Orthorhombic Hf5ZrFeSn2 from first principles

Hf5ZrFeSn2 was modelled from Zr6FeSn2 (P-62m) by replacing 83.3% of the Zr by Hf in an ordered pattern.

Method
We optimised the atoms and lattice with plane-wave r2SCAN, keeping the symmetry. For comparison we relaxed it with the hybrid HSE06 and PBEsol.

Computing times, on virtual CPUs of a shared AMD EPYC server
Method | k-points | One run
r2SCAN | 5×5×10 | 3.7 min on 1 CPU
PBEsol | 5×5×10 | 2.1 min on 1 CPU
r2SCAN+rVV10 | 5×5×10 | 3.1 min on 1 CPU
HSE06 | 5×5×10 | 1.7 min on 16 CPUs
One run is the wall time to compute the 9-atom cell from scratch, at fixed geometry with those k-points, plus any analysis of its bands, orbitals and charges, which differs between methods.

The properties listed below are for a state with no moment on Fe. HSE06 tends to make a metal's bands too wide and its moments too large, so a GGA is often nearer to measurement. The density of states is a broadened average over interpolated bands, and can be 20% or more from the value at the Fermi level itself.

Structure
The crystal is orthorhombic (Amm2). Its primitive cell in JSON:
{"lattice_angstrom": [[7.9827, 0.0, 0.0], [-3.9913, 6.9099, 0.0], [0.0, 0.0, 3.3798]], "species": ["Fe", "Hf", "Hf", "Hf", "Hf", "Hf", "Zr", "Sn", "Sn"], "fractional": [[0.9997, 0.0, 0.0], [0.9991, 0.6113, 0.0], [0.6139, 0.0, 0.0], [0.3879, 0.3887, 0.0], [0.9994, 0.2404, 0.5], [0.759, 0.7596, 0.5], [0.2413, 0.0, 0.5], [0.6667, 0.3337, 0.5], [0.333, 0.6663, 0.5]]}

Properties
Method | Formation energy (eV/atom) | Volume per atom (Å³) | Density of states within 0.4 eV of E_F (states/eV per atom)
r2SCAN | −0.308 | 20.71 | 0.82
HSE06 | −0.233 | 20.78 | 0.59
PBEsol | −0.389 | 20.21 | 0.90

It has no band gap in r2SCAN, and the states at the Fermi level are mainly Hf d. It has none in HSE06 either.

Stability
At 0 K, the machine-learned potential PET-OMat-S finds no imaginary vibration in a supercell of 36 atoms. Its r2SCAN energy of mixing from Zr6FeSn2 and Hf6FeSn2 in the P-62m structure is +12 meV/atom.